Relaxed structures from a DFT study of In on Nb's site in LiNbO3 (R3c)

They can include metastable forms and reference structures, such as a clean host or a free molecule. Learned potentials proposed many of the starting structures, and made any amorphous part.

A periodic cell (InLi38Nb37O114, charge +3, atomic moments summing to 0.9 μB), relaxed in r2SCAN:
190
Lattice="7.7065 10.3818 4.6279 12.8441 -1.4831 -4.6279 -5.1376 11.8649 -4.6279" pbc="T T T"
O 8.578 8.834 -7.788
O 5.913 10.38 -7.811
O 8.614 11.692 -7.554
Li 7.763 13.401 -7.219
Li 10.397 8.803 -7.113
Li 5.051 8.824 -6.921
In 7.551 10.163 -6.629
Nb 10.28 5.943 -6.261
Nb 2.59 10.382 -6.211
Nb 10.281 14.859 -6.24
O 12.17 3.034 -5.368
O 9.282 4.61 -5.356
O 4.432 7.446 -5.355
O 9.575 7.595 -5.402
O 12.178 11.952 -5.368
O 6.804 14.803 -5.433
O 6.818 5.755 -5.34
O 11.923 5.81 -5.331
O 6.689 8.932 -5.275
O 1.578 9.018 -5.345
O 11.737 9.096 -5.343
O -0.889 10.213 -5.339
O 4.251 10.21 -5.335
O 1.89 11.919 -5.339
O 4.178 13.462 -5.335
O 9.218 13.488 -5.295
O 11.923 14.646 -5.33
O 9.584 16.382 -5.344
O 11.846 17.912 -5.348
O 7.318 11.706 -4.987
Li 10.291 3.037 -4.729
Li 2.588 7.428 -4.586
Li 7.709 7.435 -4.622
Li 12.918 7.419 -4.648
Li -0.01 11.859 -4.622
Li 10.463 12.106 -4.583
Li 12.839 16.312 -4.635
Li 7.738 16.547 -4.639
Li 4.974 11.832 -4.466
O 8.182 11.09 -4.115
Nb 7.58 13.811 -4.066
Nb 7.648 4.498 -3.965
Nb 15.414 17.725 -3.962
Nb 10.214 0.018 -3.948
Nb 12.857 4.477 -3.937
Nb 10.318 8.716 -3.864
Nb 0.041 8.899 -3.914
Nb 5.227 8.856 -3.938
Nb -2.588 13.335 -3.899
Nb 2.545 13.356 -3.92
Nb 12.892 13.352 -3.913
Nb 10.303 17.792 -3.896
O 10.77 10.483 -3.193
O 8.542 -0.172 -3.056
O 8.675 3.047 -3.083
O 11.16 4.232 -3.09
O -1.657 8.675 -3.065
O 3.474 8.665 -3.061
O 13.703 8.699 -3.068
O 8.52 11.995 -3.144
O 11.15 13.127 -3.071
O 6.073 13.201 -3.089
O 6.183 16.396 -3.071
O 16.412 16.39 -3.057
O 5.804 1.519 -3.036
O 3.566 3.056 -3.047
O 13.851 3.118 -3.048
O 6.032 4.259 -3.036
O 3.255 5.93 -3.019
O 8.412 5.956 -3.025
O 13.527 6.002 -3.019
O 11.257 7.442 -2.979
O 1 7.522 -3.049
O 6.134 7.487 -2.987
O 8.604 8.678 -3.041
O 0.677 10.438 -3.005
O 5.799 10.431 -3.008
O 16.084 10.44 -3.047
O -1.593 11.976 -3.024
O 3.575 12.006 -3.036
O 13.821 11.97 -3.022
O 0.881 13.167 -3.03
O 16.31 13.157 -3.048
O -1.913 14.868 -3
O 3.252 14.888 -3.042
O 13.545 14.885 -3.033
O 8.499 14.965 -2.992
O 0.988 16.41 -3.021
O 11.295 16.417 -3.034
O 3.477 17.594 -3.035
O 8.616 17.626 -3.028
O 13.765 17.617 -3.024
O 10.954 19.332 -3.018
O 11 1.441 -2.94
Li 7.627 1.448 -2.317
Li 0.042 5.92 -2.309
Li 5.121 5.907 -2.266
Li 15.432 5.918 -2.309
Li 12.875 10.345 -2.34
Li 2.597 10.351 -2.335
Li -0.017 14.828 -2.299
Li 10.338 14.789 -2.268
Li 15.437 14.809 -2.32
Li 5.124 14.854 -2.254
Li 7.714 19.277 -2.287
Li 10.297 5.858 -2.229
Li 7.593 10.186 -2.11
Nb 10.103 2.973 -1.738
Nb 5.111 2.945 -1.591
Nb -0.004 2.969 -1.612
Nb 2.609 7.439 -1.628
Nb 7.714 7.356 -1.576
Nb 12.91 7.426 -1.571
Nb 17.971 7.414 -1.604
Nb 10.383 11.813 -1.585
Nb 15.406 11.849 -1.6
Nb 0.009 11.883 -1.601
Nb 5.144 11.856 -1.593
Nb 2.584 16.291 -1.609
Nb 12.825 16.309 -1.607
Nb 7.717 16.363 -1.551
Nb 5.15 20.748 -1.595
O 12.156 8.983 -0.769
O 17.266 8.974 -0.793
O 9.285 10.489 -0.779
O 6.842 11.668 -0.754
O 9.588 13.353 -0.809
O 4.149 19.36 -0.785
O 1.887 0.056 -0.736
O 4.135 1.596 -0.698
O 1.65 2.78 -0.686
O 6.819 2.765 -0.739
O 4.449 4.486 -0.714
O 9.605 4.495 -0.745
O 6.728 6.005 -0.694
O 1.553 6.087 -0.744
O 11.853 6.094 -0.719
O 4.254 7.207 -0.713
O 9.398 7.201 -0.707
O 14.552 7.253 -0.689
O 7.039 8.916 -0.717
O 1.909 8.975 -0.743
O 4.152 10.523 -0.703
O 14.428 10.487 -0.718
O 19.546 10.513 -0.727
O 1.655 11.69 -0.706
O 12.003 11.683 -0.728
O 17.094 11.714 -0.726
O 4.483 13.424 -0.746
O 14.732 13.405 -0.737
O 1.58 14.941 -0.704
O 11.858 14.924 -0.737
O 6.733 14.972 -0.721
O 4.256 16.131 -0.725
O 9.395 16.142 -0.701
O 1.872 17.83 -0.743
O 7.008 17.886 -0.725
O 1.674 20.56 -0.75
Li 7.706 4.427 0.035
Li 2.546 4.469 -0.014
Li 5.154 8.876 0.013
Li 10.277 8.877 0.019
Li 15.432 8.9 0.03
Li 2.601 13.335 0.019
Li 7.721 13.339 -0.016
Li 12.864 13.335 0.047
Li 5.147 17.804 0.005
Nb 5.147 5.913 0.726
Nb 10.292 5.922 0.732
Nb 12.865 10.332 0.739
Nb 2.573 10.369 0.713
Nb 7.725 10.373 0.718
Nb 5.144 14.829 0.721
Nb 10.281 14.811 0.705
O 3.459 5.738 1.615
O 5.813 7.458 1.588
O 10.981 7.451 1.597
O 3.552 9.003 1.581
O 8.72 9.011 1.573
O 13.829 8.979 1.606
O 6.048 10.187 1.578
O 11.168 10.18 1.57
O 8.402 11.905 1.597
O 6.13 13.455 1.577
O 8.601 14.615 1.561
O 5.827 16.365 1.631
Li 7.713 7.411 2.298
Li 5.141 11.844 2.303
Li 10.272 11.834 2.329
Li 7.691 10.364 4.332

A periodic cell (InLi38Nb37O114, charge +2), relaxed in r2SCAN:
190
Lattice="7.7065 10.3818 4.6279 12.8441 -1.4831 -4.6279 -5.1376 11.8649 -4.6279" pbc="T T T"
O 8.51 8.877 -7.833
O 6.116 10.548 -7.605
O 8.689 11.827 -7.466
Li 5.119 8.916 -6.891
Li 10.326 8.921 -6.945
In 7.765 10.122 -6.354
O 8.208 12.715 -6.393
Nb 10.354 15.034 -6.44
Nb 10.249 5.951 -6.262
Nb 2.545 10.38 -6.233
O 9.254 13.266 -5.554
O 6.793 5.741 -5.364
O 11.935 5.742 -5.369
O 1.533 9.03 -5.363
O 11.896 8.995 -5.353
O 1.894 11.946 -5.363
O 12.164 11.914 -5.363
O 4.175 13.458 -5.353
O 11.86 14.613 -5.377
O 11.82 17.916 -5.384
O 12.199 2.949 -5.292
O 9.287 4.553 -5.35
O 4.387 7.442 -5.329
O 9.565 7.443 -5.346
O 6.597 8.864 -5.295
O -0.916 10.223 -5.349
O 4.205 10.208 -5.348
O 9.512 10.166 -5.322
O 6.849 14.574 -5.309
O 9.544 16.328 -5.344
Li 10.291 2.93 -4.637
Li 7.669 7.385 -4.61
Li 12.831 7.435 -4.606
Li 2.554 7.453 -4.593
Li 0.071 11.821 -4.631
Li 10.305 11.77 -4.609
Li 12.804 16.303 -4.614
Li 7.683 16.373 -4.63
Li 4.874 11.819 -4.489
Nb -2.316 13.384 -4.082
Nb 7.768 4.451 -3.961
Nb 12.855 4.545 -3.964
Nb 10.25 8.957 -3.954
Nb 15.394 17.741 -3.957
Nb 10.233 -0.032 -3.916
Nb -0.007 8.922 -3.903
Nb 5.191 8.89 -3.935
Nb 12.817 13.341 -3.92
Nb 2.543 13.373 -3.923
Nb 10.246 17.825 -3.923
Nb 7.72 13.505 -3.819
Li 12.786 1.64 -3.502
O 8.647 11.984 -3.172
O 5.822 1.56 -3.059
O 10.922 1.554 -3.086
O 13.898 3.133 -3.131
O 6.028 4.3 -3.06
O 11.299 7.542 -3.064
O 3.436 8.708 -3.057
O 0.695 10.471 -3.059
O 5.812 10.504 -3.1
O 16.09 10.461 -3.051
O -1.552 11.997 -3.053
O 6.046 13.191 -3.072
O 11.111 13.172 -3.085
O 16.299 13.175 -3.053
O -1.857 14.911 -3.085
O 3.254 14.908 -3.054
O 13.488 14.895 -3.071
O 6.163 16.424 -3.05
O 16.402 16.385 -3.064
O 11.262 16.462 -3.063
O 3.46 17.603 -3.062
O 8.565 -0.173 -3.044
O 3.556 3.098 -3.04
O 8.698 3.101 -3.015
O 11.221 4.258 -3.023
O 3.24 5.979 -3.033
O 8.382 5.99 -3.047
O 13.556 6.029 -3.05
O 6.099 7.53 -2.965
O 0.973 7.558 -3.049
O -1.689 8.723 -3.027
O 8.587 8.715 -3.021
O 13.745 8.759 -3.018
O 10.969 10.446 -3.02
O 3.554 12.014 -3.044
O 13.815 12 -3.035
O 0.887 13.194 -3.048
O 8.492 14.926 -2.982
O 0.969 16.429 -3.044
O 8.582 17.631 -3.027
O 13.738 17.631 -3.033
O 10.944 19.353 -3.047
Li 7.711 1.477 -2.304
Li 10.296 5.937 -2.316
Li 0.028 5.952 -2.319
Li 5.116 5.977 -2.336
Li 15.402 6.07 -2.315
Li 2.582 10.389 -2.345
Li 7.693 10.415 -2.344
Li 12.834 10.401 -2.286
Li 0.005 14.823 -2.263
Li 15.369 14.816 -2.327
Li 5.127 14.856 -2.313
Li 10.345 14.856 -2.267
Li 7.683 19.312 -2.304
Nb -0.012 2.949 -1.68
Nb 5.22 3.075 -1.708
Nb 10.308 2.943 -1.616
Nb 17.963 7.409 -1.62
Nb 2.593 7.481 -1.629
Nb 7.735 7.458 -1.629
Nb 12.783 7.451 -1.621
Nb 0.011 11.854 -1.59
Nb 5.125 11.854 -1.59
Nb 10.264 11.876 -1.622
Nb 15.406 11.861 -1.605
Nb 2.57 16.303 -1.613
Nb 12.821 16.338 -1.6
Nb 7.687 16.384 -1.553
Nb 5.114 20.776 -1.584
O 4.218 1.595 -0.762
O 1.554 6.096 -0.779
O 9.25 10.513 -0.772
O 9.564 13.415 -0.755
O 11.824 14.943 -0.756
O 1.856 17.846 -0.757
O 4.136 19.37 -0.795
O 1.655 20.559 -0.753
O 1.645 2.762 -0.701
O 6.831 2.809 -0.749
O 4.445 4.504 -0.733
O 9.646 4.479 -0.728
O 6.74 6.028 -0.727
O 11.837 6.068 -0.73
O 4.247 7.235 -0.729
O 9.377 7.228 -0.715
O 14.492 7.221 -0.742
O 1.875 8.983 -0.718
O 7.008 8.953 -0.717
O 12.138 8.983 -0.713
O 17.304 8.958 -0.718
O 4.157 10.496 -0.734
O 14.395 10.517 -0.73
O 19.598 10.52 -0.669
O 1.703 11.709 -0.737
O 6.815 11.7 -0.749
O 11.911 11.711 -0.719
O 17.085 11.674 -0.743
O 4.457 13.417 -0.749
O 14.729 13.41 -0.729
O 1.548 14.965 -0.736
O 6.721 14.966 -0.737
O 4.241 16.137 -0.73
O 9.367 16.178 -0.701
O 6.975 17.894 -0.705
O 1.856 0.069 -0.65
Li 2.518 4.497 -0.16
Li 7.776 4.443 0.006
Li 5.116 8.91 0.012
Li 10.259 8.918 0.018
Li 15.371 8.894 -0.011
Li 2.567 13.368 0.006
Li 7.704 13.359 -0.016
Li 12.834 13.36 -0.049
Li 5.117 17.803 0.01
Nb 5.264 5.956 0.629
Nb 10.288 5.939 0.72
Nb 2.545 10.407 0.706
Nb 7.692 10.382 0.691
Nb 12.825 10.391 0.72
Nb 5.127 14.838 0.704
Nb 10.274 14.849 0.693
O 3.486 5.849 1.58
O 5.839 7.484 1.568
O 10.951 7.48 1.595
O 3.578 9.049 1.567
O 8.701 9.045 1.582
O 13.811 9.029 1.585
O 6.035 10.226 1.596
O 11.153 10.223 1.606
O 8.408 11.926 1.554
O 6.12 13.451 1.577
O 8.594 14.655 1.579
O 5.833 16.355 1.588
Li 10.272 11.891 2.2
Li 7.729 7.42 2.313
Li 5.107 11.872 2.32
Li 7.661 10.31 4.505

A periodic cell (InLi38Nb37O114, charge +3, atomic moments summing to 0.8 μB), relaxed in r2SCAN:
190
Lattice="7.7065 10.3818 4.6279 12.8441 -1.4831 -4.6279 -5.1376 11.8649 -4.6279" pbc="T T T"
O 8.624 9.12 -7.874
O 6.091 10.486 -7.66
Li 10.423 8.831 -6.977
Li 5.149 8.855 -6.92
Li 7.627 13.527 -6.77
Nb 10.303 5.985 -6.268
Nb 2.633 10.356 -6.252
In 7.557 10.313 -6.169
Nb 10.279 14.85 -6.223
O 12.161 3.023 -5.359
O 9.278 4.589 -5.39
O 6.806 5.741 -5.372
O 9.591 7.55 -5.43
O 1.588 9.025 -5.363
O 11.828 9.026 -5.378
O -0.887 10.186 -5.374
O 1.928 11.924 -5.375
O 12.192 11.929 -5.361
O 7.002 12.115 -5.409
O 4.147 13.474 -5.356
O 9.287 13.479 -5.39
O 11.953 14.632 -5.358
O 6.794 14.716 -5.356
O 9.595 16.381 -5.353
O 11.85 17.872 -5.357
O 11.93 5.778 -5.346
O 4.377 7.406 -5.334
O 6.595 8.772 -5.321
O 4.263 10.208 -5.338
O 9.491 10.368 -5.338
O -3.28 11.794 -5.179
Li 0.13 11.725 -4.697
Li 10.287 2.959 -4.645
Li 2.565 7.41 -4.598
Li 7.715 7.388 -4.643
Li 12.865 7.419 -4.62
Li 5.175 11.882 -4.648
Li 10.345 11.976 -4.618
Li 12.771 16.245 -4.621
Li 7.744 16.287 -4.598
O -4.257 11.788 -4.071
Nb -2.205 13.434 -4.124
Nb 15.29 17.646 -4.11
Nb 7.793 4.461 -4.002
Nb 0.033 8.854 -3.958
Nb 2.557 13.286 -3.954
Nb 10.296 -0.038 -3.925
Nb 12.864 4.463 -3.92
Nb 5.199 8.866 -3.924
Nb 10.318 8.867 -3.895
Nb 7.68 13.274 -3.938
Nb 12.859 13.339 -3.901
Nb 10.282 17.78 -3.908
O 8.6 -0.194 -3.058
O 5.828 1.534 -3.061
O 10.97 1.544 -3.051
O 8.69 3.087 -3.068
O 13.846 3.08 -3.053
O 6.046 4.316 -3.058
O 11.167 4.264 -3.068
O 8.405 5.997 -3.069
O 0.99 7.505 -3.055
O -1.665 8.682 -3.08
O 3.445 8.667 -3.055
O 8.604 8.729 -3.087
O 0.635 10.443 -3.071
O 8.711 11.929 -3.082
O 11.161 13.149 -3.053
O 0.869 13.155 -3.074
O 3.263 14.871 -3.055
O 8.373 14.882 -3.065
O 13.535 14.889 -3.059
O 11.283 16.413 -3.053
O 16.394 16.532 -3.056
O 3.578 3.062 -3.038
O 3.252 5.946 -3.023
O 13.541 5.99 -3.033
O 6.109 7.5 -2.966
O 11.278 7.505 -3.034
O 13.739 8.704 -3.037
O 5.83 10.426 -3.039
O 10.992 10.401 -3.021
O 16.093 10.428 -3.038
O -1.711 12.021 -2.954
O 3.544 11.977 -3.026
O 13.835 11.973 -3.035
O 6.024 13.155 -3.02
O 16.298 13.166 -3.039
O -1.836 14.896 -3.042
O 0.997 16.412 -3.046
O 6.11 16.409 -3.044
O 3.468 17.622 -3.047
O 8.614 17.595 -3.043
O 13.747 17.635 -3.044
O 10.98 19.327 -3.035
Li 7.722 1.446 -2.344
Li 0.019 5.922 -2.305
Li 10.295 5.919 -2.35
Li 15.402 5.915 -2.317
Li 5.118 5.982 -2.295
Li 2.566 10.332 -2.337
Li 7.722 10.356 -2.332
Li 12.861 10.37 -2.286
Li 5.168 14.775 -2.291
Li 10.258 14.806 -2.34
Li 15.409 14.844 -2.331
Li 7.809 19.213 -2.309
Li 0.032 14.845 -2.247
Nb 5.267 3.098 -1.755
Nb 5.247 20.496 -1.79
Nb 10.294 2.921 -1.65
Nb 2.609 16.201 -1.678
Nb -0.024 2.987 -1.612
Nb 2.585 7.439 -1.624
Nb 7.702 7.38 -1.617
Nb 12.866 7.395 -1.579
Nb 17.907 7.384 -1.628
Nb 5.132 11.847 -1.602
Nb 0.009 11.873 -1.613
Nb 10.284 11.856 -1.621
Nb 15.413 11.852 -1.588
Nb 7.725 16.252 -1.626
Nb 12.819 16.305 -1.584
O 4.277 1.521 -0.761
O 9.552 4.501 -0.764
O 19.511 10.508 -0.769
O 7.051 17.838 -0.763
O 4.148 19.363 -0.772
O 1.662 20.537 -0.784
O 6.826 2.784 -0.745
O 4.44 4.454 -0.725
O 6.729 6.024 -0.722
O 11.866 6.025 -0.738
O 1.546 6.065 -0.747
O 4.243 7.191 -0.729
O 9.388 7.231 -0.736
O 14.541 7.236 -0.714
O 7.025 8.931 -0.725
O 12.161 8.935 -0.705
O 17.293 8.934 -0.726
O 1.885 8.962 -0.734
O 4.155 10.488 -0.716
O 9.286 10.477 -0.748
O 14.404 10.496 -0.716
O 1.669 11.679 -0.725
O 6.821 11.686 -0.719
O 11.932 11.661 -0.712
O 17.08 11.687 -0.726
O 4.455 13.394 -0.721
O 9.577 13.361 -0.717
O 14.722 13.402 -0.725
O 1.587 14.932 -0.735
O 6.703 14.942 -0.715
O 11.852 14.903 -0.73
O 4.236 16.133 -0.721
O 9.385 16.095 -0.718
O 1.846 17.803 -0.742
O 1.604 2.65 -0.563
Li 10.272 8.878 -0.148
Li 12.85 13.309 -0.068
Li 7.678 4.426 -0.027
Li 2.521 4.499 0.007
Li 5.127 8.854 -0.018
Li 15.41 8.906 0.018
Li 2.583 13.33 0.031
Li 7.698 13.349 0.004
Li 5.175 17.772 0.014
Nb 10.233 5.785 0.61
Nb 7.706 10.369 0.635
Nb 5.128 5.909 0.711
Nb 2.556 10.385 0.704
Nb 12.845 10.354 0.723
Nb 5.127 14.822 0.719
Nb 10.298 14.823 0.697
O 11.025 7.4 1.538
O 3.452 5.746 1.576
O 5.806 7.456 1.566
O 3.572 9.005 1.572
O 8.706 9.047 1.629
O 13.836 9.008 1.595
O 6.145 13.466 1.595
O 8.629 14.589 1.621
O 5.798 16.374 1.589
O 6.1 10.191 1.652
O 11.158 10.202 1.658
O 8.383 11.849 1.658
Li 10.283 11.877 1.989
Li 7.674 7.424 2.183
Li 5.127 11.862 2.316
Li 7.577 10.354 3.45

A periodic cell (InLi16Nb15O48, charge +4, net moment 2 μB), relaxed in HSE06:
80
Lattice="-5.1376 -8.8986 0 -10.2753 0 0 -5.1376 -2.9662 -9.2559" pbc="T T T"
Nb -15.385 -5.984 -8.577
Nb -10.251 -5.948 -8.578
Nb -17.959 -10.375 -8.543
Nb -12.884 -10.379 -8.539
O -6.965 -2.993 -7.791
O -14.541 -10.614 -7.688
O -9.339 -10.533 -7.666
O -14.398 -7.353 -7.665
O -9.193 -7.202 -7.674
O -11.904 -6.281 -7.738
O -14.508 -4.567 -7.75
O -17.35 -8.836 -7.64
O -6.671 -6.084 -7.594
O -9.754 -4.43 -7.635
O -11.888 -2.791 -7.642
O -12.153 -9.021 -7.507
Li -10.195 -8.815 -7.303
Li -12.639 -4.559 -7.157
Li -15.461 -8.952 -6.972
Li -7.925 -4.539 -7.038
In -5.257 -3.133 -6.749
Nb -12.978 -7.393 -6.325
Nb -10.289 -2.914 -6.257
Nb -7.658 -7.424 -6.234
O -16.01 -10.283 -5.367
O -11.188 -7.442 -5.379
O -13.466 -5.851 -5.374
O -8.266 -5.836 -5.383
O -11.459 -4.17 -5.361
O -8.697 -3.233 -5.351
O -13.794 -8.709 -5.308
O -8.737 -8.671 -5.282
O -16.335 -7.639 -5.322
O -6.006 -4.402 -5.235
O -5.362 -1.695 -5.003
Li -10.208 -5.652 -4.911
Li -17.742 -10.151 -4.589
Li -15.351 -6.007 -4.562
Li -7.887 -1.557 -4.521
O -4.509 -2.223 -4.162
Nb -10.391 -8.438 -4.049
Nb -15.377 -8.897 -3.914
Nb -7.769 -4.517 -3.857
Nb -12.765 -4.614 -3.836
O -4.27 -1.358 -3.183
O -6.761 -9.186 -3.052
O -11.839 -9.086 -3.116
O -4.213 -4.713 -3.101
O -12.345 -2.921 -3.114
O -7.061 -2.942 -3.108
O -14.779 -7.384 -3.014
O -9.549 -7.296 -2.955
O -11.83 -5.866 -2.958
O -6.757 -5.783 -2.971
O -9.418 -4.668 -3.034
O -9.235 -1.311 -3.044
Li -10.209 -2.959 -2.38
Li -7.639 -7.5 -2.306
Li -12.871 -7.475 -2.227
Li -5.247 -3.189 -2.18
Nb -5.137 -5.982 -1.598
Nb -7.665 -1.52 -1.622
Nb -2.466 -1.54 -1.555
Nb -10.23 -5.92 -1.501
O -8.379 -8.914 -0.866
O -13.403 -8.868 -0.766
O -8.665 -2.839 -0.788
O -6.024 -1.741 -0.766
O -6.153 -7.274 -0.709
O -11.242 -7.231 -0.679
O -13.778 -6.175 -0.716
O -10.93 -4.387 -0.708
O -5.739 -4.438 -0.736
O -3.546 -2.821 -0.737
O -11.125 -1.701 -0.71
O -8.604 -6.111 -0.64
Li -15.332 -8.876 -0.43
Li -7.622 -4.403 -0.114
Li -5.134 -0.032 -0.076
Li -12.874 -4.49 -0.021

A periodic cell (InLi16Nb15O48, charge +3, net moment 1 μB), relaxed in HSE06:
80
Lattice="-5.1376 -8.8986 0 -10.2753 0 0 -5.1376 -2.9662 -9.2559" pbc="T T T"
Nb -17.952 -10.389 -8.561
Nb -15.403 -5.993 -8.587
Nb -10.234 -5.941 -8.565
Nb -12.866 -10.373 -8.528
O -6.938 -2.976 -7.807
O -14.529 -10.605 -7.685
O -14.399 -7.357 -7.672
O -9.21 -7.245 -7.699
O -11.905 -6.263 -7.74
O -14.532 -4.585 -7.748
O -11.841 -2.816 -7.697
O -9.316 -10.624 -7.645
O -17.358 -8.871 -7.641
O -6.704 -6.143 -7.631
O -9.704 -4.45 -7.616
O -12.138 -9.009 -7.492
Li -10.158 -8.884 -7.307
Li -12.648 -4.544 -7.174
Li -15.473 -8.949 -6.977
Li -7.838 -4.531 -6.93
In -5.283 -3.198 -6.658
Nb -12.979 -7.371 -6.326
Nb -10.293 -2.911 -6.266
Nb -7.693 -7.417 -6.234
O -16.019 -10.281 -5.376
O -11.21 -7.398 -5.363
O -8.365 -5.915 -5.378
O -13.5 -5.828 -5.385
O -11.482 -4.156 -5.38
O -13.799 -8.694 -5.314
O -8.774 -8.718 -5.322
O -16.362 -7.642 -5.32
O -6.187 -4.364 -5.265
O -8.73 -3.218 -5.33
O -5.421 -1.661 -4.966
Li -10.187 -5.584 -4.797
Li -17.756 -10.133 -4.593
Li -5.158 -5.909 -4.621
Li -7.891 -1.542 -4.511
Nb -10.394 -8.43 -4.072
O -4.623 -2.232 -4.093
Nb -7.606 -4.495 -3.953
Nb -15.377 -8.877 -3.914
Nb -12.77 -4.613 -3.841
O -4.262 -1.335 -3.187
O -6.765 -9.178 -3.054
O -11.836 -9.087 -3.122
O -9.359 -4.723 -3.069
O -4.187 -4.716 -3.062
O -12.341 -2.916 -3.126
O -9.243 -1.304 -3.052
O -14.758 -7.391 -3.007
O -11.812 -5.862 -2.993
O -6.708 -5.805 -2.985
O -7.085 -2.931 -3.046
O -9.523 -7.349 -2.944
Li -10.162 -3.008 -2.472
Li -7.625 -7.489 -2.297
Li -12.832 -7.468 -2.211
Li -5.245 -3.194 -2.156
Nb -5.132 -5.985 -1.599
Nb -10.171 -5.884 -1.563
Nb -7.67 -1.525 -1.618
Nb -2.458 -1.534 -1.557
O -8.371 -8.916 -0.858
O -13.411 -8.862 -0.776
O -8.669 -2.832 -0.772
O -6.028 -1.736 -0.752
O -6.142 -7.277 -0.701
O -11.231 -7.192 -0.719
O -13.778 -6.181 -0.699
O -10.913 -4.375 -0.741
O -5.74 -4.442 -0.737
O -3.549 -2.82 -0.747
O -11.132 -1.688 -0.696
O -8.577 -6.108 -0.644
Li -15.325 -8.87 -0.313
Li -10.281 -8.891 -0.107
Li -7.614 -4.394 -0.124
Li -12.859 -4.5 -0.019

A periodic cell (InLi16Nb15O48, charge +2), relaxed in HSE06:
80
Lattice="-5.1376 -8.8986 0 -10.2753 0 0 -5.1376 -2.9662 -9.2559" pbc="T T T"
Li -12.815 -7.494 -9.251
Li -10.225 -2.993 -9.238
Nb -17.715 -10.319 -8.672
Nb -15.323 -5.984 -8.582
Nb -12.912 -10.405 -8.507
Nb -10.306 -5.873 -8.526
Li -10.37 -8.732 -8.063
O -14.624 -4.473 -7.812
O -17.3 -8.828 -7.682
O -12.27 -8.84 -7.678
O -9.214 -7.211 -7.715
O -14.519 -10.601 -7.612
O -14.444 -7.265 -7.6
O -11.874 -6.186 -7.583
O -6.757 -6.044 -7.584
O -9.635 -4.387 -7.639
O -11.84 -2.794 -7.636
O -6.732 -2.746 -7.574
O -9.261 -10.424 -7.379
Li -15.408 -8.926 -6.879
Li -12.784 -4.468 -6.897
Li -7.747 -4.317 -6.92
O -9.768 -9.546 -6.374
Nb -7.646 -7.226 -6.392
In -5.092 -3.224 -6.35
Nb -12.838 -7.483 -6.177
Nb -10.317 -2.992 -6.18
O -8.788 -8.994 -5.525
O -16.066 -10.373 -5.28
O -13.883 -8.766 -5.31
O -16.444 -7.695 -5.33
O -13.467 -5.975 -5.301
O -8.444 -6.015 -5.278
O -11.266 -4.323 -5.32
O -8.666 -3.213 -5.306
O -11.221 -7.767 -5.23
O -6.249 -4.48 -5.239
O -13.68 -3.26 -5.234
Li -15.403 -6.002 -4.612
Li -10.329 -5.887 -4.631
Li -12.863 -1.622 -4.594
Li -8.057 -1.546 -4.466
Nb -15.511 -8.897 -3.902
Nb -12.897 -4.418 -3.909
Nb -7.61 -4.443 -3.927
Nb -10.295 -8.772 -3.758
O -4.214 -1.334 -3.11
O -11.934 -9.112 -2.967
O -6.851 -9.111 -3.016
O -14.836 -7.376 -3.038
O -11.809 -5.793 -3.011
O -9.379 -4.66 -2.999
O -4.216 -4.701 -2.965
O -12.218 -2.937 -2.972
O -7.09 -2.893 -3.045
O -9.311 -1.277 -2.978
O -9.55 -7.38 -2.937
O -6.771 -5.771 -2.898
Li -12.888 -7.349 -2.436
Li -10.305 -2.912 -2.399
Li -5.136 -2.954 -2.321
Li -7.699 -7.409 -2.188
Nb -10.233 -5.75 -1.678
Nb -5.173 -5.959 -1.607
Nb -7.76 -1.464 -1.552
Nb -2.576 -1.497 -1.585
O -8.348 -8.852 -0.694
O -11.246 -7.264 -0.714
O -8.693 -6.148 -0.681
O -10.988 -4.39 -0.67
O -8.727 -2.871 -0.744
O -3.637 -2.774 -0.744
O -11.252 -1.704 -0.697
O -6.118 -1.72 -0.678
O -13.515 -8.885 -0.62
O -6.12 -7.25 -0.624
O -13.819 -6.203 -0.645
O -5.753 -4.489 -0.596
Li -2.68 -4.434 -0.16
Li -10.343 -0.051 -0.117
